Relaxed structures: CaYPd4Al2

In CaYPd4Al2, one Y atom in 4 was replaced by La or Ta. All runs used one cell of 32 atoms, in which the atoms and the lattice relaxed.

CaYPd4Al2 (P-6m2), relaxed in OFR2 (VASP):
{"group": "P-6m2", "cell": {"a": 4.311, "c": 9.294}, "sites": [["Al", "2i", "2/3", "1/3", 0.2531], ["Ca", "1a", 0, 0, 0], ["Pd", "2g", 0, 0, 0.3307], ["Pd", "2h", "1/3", "2/3", 0.1845], ["Y", "1d", "1/3", "2/3", 0.5]]}

CaYPd4Al2 (P-6m2), relaxed in HSE06 (our DFT code):
{"group": "P-6m2", "cell": {"a": 4.337, "c": 9.461}, "sites": [["Al", "2i", "2/3", "1/3", 0.2557], ["Ca", "1a", 0, 0, 0], ["Pd", "2g", 0, 0, 0.3298], ["Pd", "2h", "1/3", "2/3", 0.1879], ["Y", "1d", "1/3", "2/3", 0.5]]}

La substituting for Y in CaYPd4Al2 (P-6m2), 1 in 4, relaxed in r2SCAN (our DFT code):
{"group": "P-6m2", "cell": {"a": 8.677, "c": 9.491}, "sites": [["Al", "2i", "2/3", "1/3", 0.2543], ["Al", "6n", 0.1678, 0.3356, 0.2492], ["Ca", "1c", "1/3", "2/3", 0], ["Ca", "3j", 0.3358, 0.1679, 0], ["La", "1b", 0, 0, 0.5], ["Pd", "2g", 0, 0, 0.1812], ["Pd", "2h", "1/3", "2/3", 0.3321], ["Pd", "6n", 0.0014, 0.5007, 0.1853], ["Pd", "6n", 0.3357, 0.1678, 0.3237], ["Y", "3k", 0.5003, 0.0007, 0.5]]}

La substituting for Y in CaYPd4Al2 (P-6m2), 1 in 4, relaxed in PBEsol (our DFT code):
{"group": "P-6m2", "cell": {"a": 8.642, "c": 9.308}, "sites": [["Al", "2i", "2/3", "1/3", 0.2542], ["Al", "6n", 0.1676, 0.3352, 0.249], ["Ca", "1c", "1/3", "2/3", 0], ["Ca", "3j", 0.336, 0.168, 0], ["La", "1b", 0, 0, 0.5], ["Pd", "2g", 0, 0, 0.179], ["Pd", "2h", "1/3", "2/3", 0.3324], ["Pd", "6n", 0.0009, 0.5005, 0.1833], ["Pd", "6n", 0.3355, 0.1677, 0.3265], ["Y", "3k", 0.0002, 0.5001, 0.5]]}

La substituting for Y in CaYPd4Al2 (P-6m2), 1 in 4, relaxed in OFR2 (VASP):
{"group": "P-6m2", "cell": {"a": 8.64, "c": 9.376}, "sites": [["Al", "2i", "2/3", "1/3", 0.2533], ["Al", "6n", 0.1676, 0.3352, 0.2489], ["Ca", "1c", "1/3", "2/3", 0], ["Ca", "3j", 0.3357, 0.1679, 0], ["La", "1b", 0, 0, 0.5], ["Pd", "2g", 0, 0, 0.1807], ["Pd", "2h", "1/3", "2/3", 0.3326], ["Pd", "6n", 0.0012, 0.5006, 0.1847], ["Pd", "6n", 0.3356, 0.1678, 0.3254], ["Y", "3k", 0.5002, 0.0004, 0.5]]}

La substituting for Y in CaYPd4Al2 (P-6m2), 1 in 4, relaxed in HSE06 (our DFT code):
{"group": "P-6m2", "cell": {"a": 8.693, "c": 9.533}, "sites": [["Al", "2i", "2/3", "1/3", 0.2566], ["Al", "6n", 0.1676, 0.3352, 0.2508], ["Ca", "1c", "1/3", "2/3", 0], ["Ca", "3j", 0.3361, 0.1681, 0], ["La", "1b", 0, 0, 0.5], ["Pd", "2g", 0, 0, 0.1831], ["Pd", "2h", "1/3", "2/3", 0.3322], ["Pd", "6n", 0.0015, 0.5008, 0.1877], ["Pd", "6n", 0.3357, 0.1678, 0.3239], ["Y", "3k", 0.5001, 0.0003, 0.5]]}

Ta substituting for Y in CaYPd4Al2 (P-6m2), 1 in 4, relaxed in r2SCAN (our DFT code):
{"group": "P-6m2", "cell": {"a": 8.636, "c": 9.24}, "sites": [["Al", "2i", "2/3", "1/3", 0.2587], ["Al", "6n", 0.1653, 0.3306, 0.2566], ["Ca", "1c", "1/3", "2/3", 0], ["Ca", "3j", 0.3328, 0.1664, 0], ["Pd", "2g", 0, 0, 0.1855], ["Pd", "2h", "1/3", "2/3", 0.3257], ["Pd", "6n", 0.3191, 0.1595, 0.3448], ["Pd", "6n", 0.5023, 0.0047, 0.1876], ["Ta", "1b", 0, 0, 0.5], ["Y", "3k", 0.0036, 0.5018, 0.5]]}

Ta substituting for Y in CaYPd4Al2 (P-6m2), 1 in 4, relaxed in PBEsol (our DFT code):
{"group": "P-6m2", "cell": {"a": 8.603, "c": 9.092}, "sites": [["Al", "2i", "2/3", "1/3", 0.259], ["Al", "6n", 0.1657, 0.3315, 0.2566], ["Ca", "1c", "1/3", "2/3", 0], ["Ca", "3j", 0.3325, 0.1662, 0], ["Pd", "2g", 0, 0, 0.1852], ["Pd", "2h", "1/3", "2/3", 0.3281], ["Pd", "6n", 0.3202, 0.1601, 0.3441], ["Pd", "6n", 0.502, 0.004, 0.185], ["Ta", "1b", 0, 0, 0.5], ["Y", "3k", 0.0029, 0.5015, 0.5]]}

Ta substituting for Y in CaYPd4Al2 (P-6m2), 1 in 4, relaxed in OFR2 (VASP):
{"group": "P-6m2", "cell": {"a": 8.598, "c": 9.152}, "sites": [["Al", "2i", "2/3", "1/3", 0.2581], ["Al", "6n", 0.1658, 0.3316, 0.2558], ["Ca", "1c", "1/3", "2/3", 0], ["Ca", "3j", 0.3325, 0.1662, 0], ["Pd", "2g", 0, 0, 0.1859], ["Pd", "2h", "1/3", "2/3", 0.3276], ["Pd", "6n", 0.3194, 0.1597, 0.3449], ["Pd", "6n", 0.5021, 0.0043, 0.1865], ["Ta", "1b", 0, 0, 0.5], ["Y", "3k", 0.003, 0.5015, 0.5]]}

Ta substituting for Y in CaYPd4Al2 (P-6m2), 1 in 4, relaxed in HSE06 (our DFT code):
{"group": "P-6m2", "cell": {"a": 8.649, "c": 9.281}, "sites": [["Al", "2i", "2/3", "1/3", 0.2599], ["Al", "6n", 0.1652, 0.3304, 0.2597], ["Ca", "1c", "1/3", "2/3", 0], ["Ca", "3j", 0.3315, 0.1658, 0], ["Pd", "2g", 0, 0, 0.1888], ["Pd", "2h", "1/3", "2/3", 0.3252], ["Pd", "6n", 0.3193, 0.1597, 0.3452], ["Pd", "6n", 0.5025, 0.0051, 0.1899], ["Ta", "1b", 0, 0, 0.5], ["Y", "3k", 0.003, 0.5015, 0.5]]}
